Relaxed structures: MoSi7C8

In MoSi7C8, one Si atom in 14 (site 1 of 2) was replaced by B, Ge or Sb. All runs used one cell of 32 atoms, in which the atoms and the lattice relaxed.

B substituting for Si (site 1 of 2) in MoSi7C8 (I-4m2), 1 in 14, spin-polarized, relaxed in r2SCAN:
32
Lattice="0.0012 4.3935 -4.3797 0.0012 4.3935 4.3797 8.7823 0.0024 0" pbc="T T T"
C 5.487 3.3 -3.283
C 3.297 5.491 -3.283
C 7.651 5.541 -3.236
Si 2.191 4.411 -2.188
Si 6.591 4.389 -2.191
Si 0.043 6.584 -2.166
Si 4.352 6.598 -2.166
C 1.154 1.152 -1.143
C 3.238 3.242 -1.143
C 7.706 3.305 -1.105
C 5.542 5.544 -1.141
C 7.635 7.64 -1.141
C 1.165 5.548 -1.04
C 3.23 7.633 -1.04
Si 2.196 2.197 0.018
Si 6.587 2.199 -0.013
Si 0.036 4.421 -0.007
Mo 4.34 4.437 0.021
B 2.197 6.591 -0.021
Si 6.589 6.592 0.013
Mo 0.055 8.745 0.021
Si 4.359 8.761 -0.007
C 5.525 3.25 1.143
C 1.097 3.297 1.096
C 7.689 5.491 1.096
C 3.158 5.622 1.079
C 1.237 7.56 1.079
Si 2.203 4.377 2.192
Si 6.585 4.402 2.189
Si 0.021 6.589 2.167
Si 4.374 6.593 2.167
C 5.47 5.486 3.275

B substituting for Si (site 1 of 2) in MoSi7C8 (I-4m2), 1 in 14, spin-polarized, relaxed in PBEsol:
32
Lattice="-0.0006 4.3853 -4.3703 -0.0006 4.3853 4.3703 8.7641 -0.0011 0" pbc="T T T"
C 5.474 3.293 -3.277
C 3.289 5.478 -3.278
C 7.637 5.525 -3.231
Si 2.182 4.41 -2.185
Si 6.574 4.373 -2.186
Si 0.047 6.574 -2.158
Si 4.334 6.581 -2.158
C 1.146 1.144 -1.14
C 3.236 3.24 -1.14
C 7.692 3.297 -1.104
C 5.52 5.52 -1.129
C 7.624 7.634 -1.129
C 1.169 5.546 -1.031
C 3.211 7.609 -1.031
Si 2.191 2.192 0.025
Si 6.573 2.192 -0.017
Si 0.035 4.415 -0.009
Mo 4.321 4.423 0.031
B 2.19 6.578 -0.037
Si 6.572 6.577 0.021
Mo 0.059 8.732 0.031
Si 4.345 8.741 -0.009
C 5.508 3.244 1.139
C 1.092 3.292 1.092
C 7.671 5.476 1.093
C 3.142 5.616 1.062
C 1.238 7.539 1.062
Si 2.198 4.36 2.185
Si 6.571 4.396 2.185
Si 0.013 6.578 2.158
Si 4.368 6.577 2.158
C 5.453 5.472 3.267

B substituting for Si (site 1 of 2) in MoSi7C8 (I-4m2), 1 in 14, spin-polarized, relaxed in r2SCAN+D3(BJ)-ATM:
32
Lattice="0.0011 4.3831 -4.369 0.0011 4.3831 4.369 8.7617 0.0022 0" pbc="T T T"
C 5.474 3.292 -3.276
C 3.289 5.478 -3.275
C 7.632 5.528 -3.228
Si 2.186 4.401 -2.182
Si 6.575 4.378 -2.186
Si 0.043 6.568 -2.16
Si 4.342 6.583 -2.16
C 1.151 1.15 -1.14
C 3.231 3.234 -1.14
C 7.688 3.297 -1.103
C 5.53 5.531 -1.14
C 7.616 7.621 -1.14
C 1.162 5.536 -1.037
C 3.222 7.615 -1.037
Si 2.191 2.192 0.019
Si 6.572 2.193 -0.014
Si 0.036 4.41 -0.007
Mo 4.329 4.427 0.021
B 2.192 6.575 -0.021
Si 6.573 6.576 0.014
Mo 0.055 8.723 0.021
Si 4.349 8.74 -0.007
C 5.512 3.241 1.141
C 1.094 3.289 1.094
C 7.671 5.478 1.093
C 3.148 5.609 1.077
C 1.236 7.541 1.077
Si 2.197 4.367 2.187
Si 6.569 4.392 2.183
Si 0.02 6.574 2.161
Si 4.364 6.577 2.161
C 5.456 5.472 3.266

Ge substituting for Si (site 1 of 2) in MoSi7C8 (I-4m2), 1 in 14, spin-polarized, relaxed in r2SCAN:
32
Lattice="0.0039 4.4379 -4.4422 0.0039 4.4379 4.4422 8.8743 0.0077 0" pbc="T T T"
C 5.55 3.333 -3.331
C 1.127 3.306 -3.232
Si 4.451 2.224 -2.208
Si 8.864 2.225 -2.208
Si 2.217 4.44 -2.219
Si 6.66 4.445 -2.221
C 3.27 3.273 -1.171
C 5.613 5.616 -1.174
C 5.558 1.119 -1.103
C 7.757 3.33 -1.103
C 1.072 5.513 -1.144
Si 4.449 0.014 -0.001
Si 2.22 2.221 -0.003
Si 6.658 2.225 0.003
Mo 4.449 4.442 -0.007
Si 8.867 4.436 -0.001
Ge 2.224 6.659 -0.003
Si 6.661 6.663 -0.002
C 3.329 1.113 1.112
C 1.112 3.329 1.112
C 7.769 5.554 1.112
C 7.699 1.174 1.164
C 5.616 3.275 1.164
C 3.318 5.574 1.211
Si 4.452 2.229 2.21
Si 8.863 2.221 2.21
Si 2.228 4.44 2.223
Si 6.659 4.443 2.221
C 7.706 3.272 3.268
C 3.373 3.366 3.298
C 1.175 5.606 3.271
Mo 8.87 4.446 4.435

Ge substituting for Si (site 1 of 2) in MoSi7C8 (I-4m2), 1 in 14, spin-polarized, relaxed in PBEsol:
32
Lattice="0.0035 4.4266 -4.4272 0.0035 4.4266 4.4272 8.8507 0.007 0" pbc="T T T"
C 5.535 3.325 -3.317
C 1.098 3.322 -3.235
Si 4.452 2.213 -2.201
Si 8.827 2.224 -2.201
Si 2.207 4.443 -2.212
Si 6.646 4.422 -2.212
C 3.267 3.271 -1.162
C 5.589 5.591 -1.155
C 7.697 7.699 -1.155
C 5.542 1.114 -1.096
C 7.737 3.323 -1.096
C 1.068 5.5 -1.134
Si 4.438 0.013 0.003
Si 2.214 2.215 0.009
Si 6.64 2.219 -0.006
Mo 4.435 4.423 -0.025
Si 8.842 4.424 0.003
Ge 2.218 6.642 -0.006
Si 6.643 6.645 0.013
C 3.321 1.111 1.109
C 7.694 1.154 1.147
C 1.108 3.319 1.109
C 5.586 3.283 1.147
C 7.748 5.538 1.11
C 3.334 5.535 1.192
Si 4.43 2.225 2.205
Si 8.85 2.212 2.205
Si 2.225 4.413 2.215
Si 6.637 4.442 2.215
C 3.365 3.357 3.293
C 1.166 5.586 3.266
Mo 8.848 4.441 4.402

Ge substituting for Si (site 1 of 2) in MoSi7C8 (I-4m2), 1 in 14, spin-polarized, relaxed in r2SCAN+D3(BJ)-ATM:
32
Lattice="0.004 4.4272 -4.4316 0.004 4.4272 4.4316 8.8525 0.0079 0" pbc="T T T"
C 5.536 3.325 -3.323
C 1.124 3.297 -3.223
Si 4.441 2.219 -2.202
Si 8.842 2.22 -2.202
Si 2.212 4.43 -2.214
Si 6.644 4.433 -2.216
C 3.261 3.265 -1.169
C 5.6 5.603 -1.172
C 5.545 1.117 -1.1
C 7.738 3.322 -1.1
C 1.07 5.5 -1.141
Si 4.438 0.014 0
Si 2.215 2.216 -0.002
Si 6.641 2.22 0.003
Mo 4.438 4.431 -0.008
Si 8.845 4.425 0
Ge 2.219 6.643 -0.003
Si 6.645 6.647 -0.001
C 3.321 1.11 1.109
C 1.11 3.321 1.109
C 7.75 5.541 1.109
C 7.68 1.172 1.161
C 5.603 3.267 1.161
C 3.31 5.561 1.208
Si 4.441 2.224 2.204
Si 8.842 2.215 2.204
Si 2.222 4.429 2.218
Si 6.643 4.433 2.216
C 7.687 3.263 3.26
C 3.365 3.358 3.291
C 1.173 5.593 3.263
Mo 8.848 4.435 4.424

Sb substituting for Si (site 1 of 2) in MoSi7C8 (I-4m2), 1 in 14, spin-polarized, relaxed in r2SCAN:
32
Lattice="0.0054 4.4638 -4.4725 0.0054 4.4638 4.4725 8.9221 0.0109 0" pbc="T T T"
C 5.585 3.353 -3.353
C 7.736 5.647 -3.294
C 1.047 3.399 -3.192
Si 4.507 2.238 -2.201
Si 8.882 2.242 -2.201
Si 2.236 4.468 -2.232
Si 6.701 4.472 -2.235
C 3.281 3.285 -1.2
C 1.018 5.498 -1.191
C 5.651 5.655 -1.191
C 5.607 1.134 -1.096
C 7.781 3.346 -1.096
Si 4.504 0.039 0.011
Si 2.233 2.235 -0.017
Si 6.694 2.24 0.016
Mo 4.509 4.435 -0.044
Si 8.884 4.441 0.011
Sb 2.239 6.698 0.02
Si 6.7 6.704 -0.008
C 3.345 1.125 1.116
C 1.122 3.344 1.116
C 7.809 5.591 1.119
C 5.658 3.297 1.178
C 3.425 5.534 1.28
Si 4.506 2.239 2.207
Si 8.883 2.241 2.207
Si 2.236 4.465 2.241
Si 6.693 4.472 2.238
C 7.743 3.289 3.281
C 3.454 3.435 3.281
C 1.191 5.648 3.273
Mo 8.885 4.509 4.428

Sb substituting for Si (site 1 of 2) in MoSi7C8 (I-4m2), 1 in 14, spin-polarized, relaxed in PBEsol:
32
Lattice="-0.0018 4.4561 -4.4502 -0.0018 4.4561 4.4502 8.9109 -0.0036 0" pbc="T T T"
C 5.575 3.336 -3.333
C 0.956 3.489 -3.198
Si 4.51 2.21 -2.191
Si 8.854 2.241 -2.191
Si 6.696 4.446 -2.223
Si 2.215 4.478 -2.217
C 3.269 3.272 -1.204
C 1.014 5.499 -1.167
C 5.631 5.637 -1.183
C 5.599 1.116 -1.083
C 7.766 3.335 -1.083
Mo 4.517 4.402 -0.088
Si 4.493 0.026 0.02
Si 2.227 2.227 -0.013
Si 6.682 2.225 0.009
Si 8.871 4.425 0.02
Si 6.68 6.681 0.004
Sb 2.225 6.683 0.083
C 3.337 1.119 1.11
C 1.116 3.335 1.11
C 7.787 5.571 1.118
C 7.74 1.161 1.161
C 5.625 3.29 1.161
C 3.496 5.422 1.252
Si 4.479 2.233 2.204
Si 8.886 2.217 2.204
Si 2.237 4.433 2.233
Si 6.667 4.461 2.227
C 1.183 5.638 3.246
C 7.731 3.27 3.268
C 3.438 3.411 3.283
Mo 8.845 4.504 4.363

Sb substituting for Si (site 1 of 2) in MoSi7C8 (I-4m2), 1 in 14, spin-polarized, relaxed in r2SCAN+D3(BJ)-ATM:
32
Lattice="0.0056 4.4526 -4.4613 0.0056 4.4526 4.4613 8.8994 0.0113 0" pbc="T T T"
C 5.571 3.345 -3.345
C 7.715 5.634 -3.285
C 1.045 3.39 -3.184
Si 4.496 2.233 -2.195
Si 8.859 2.237 -2.195
Si 2.231 4.457 -2.226
Si 6.684 4.46 -2.229
C 3.272 3.277 -1.197
C 1.016 5.484 -1.188
C 5.637 5.642 -1.189
C 5.593 1.132 -1.093
C 7.762 3.338 -1.093
Si 4.493 0.039 0.011
Si 2.228 2.229 -0.017
Si 6.677 2.235 0.015
Mo 4.499 4.424 -0.044
Si 8.862 4.43 0.011
Sb 2.233 6.682 0.02
Si 6.683 6.687 -0.007
C 3.336 1.122 1.113
C 1.119 3.336 1.113
C 7.789 5.577 1.116
C 5.645 3.288 1.176
C 3.416 5.521 1.277
Si 4.494 2.234 2.201
Si 8.861 2.236 2.201
Si 2.23 4.454 2.235
Si 6.676 4.462 2.232
C 7.723 3.28 3.272
C 3.445 3.427 3.273
C 1.189 5.634 3.264
Mo 8.862 4.498 4.417
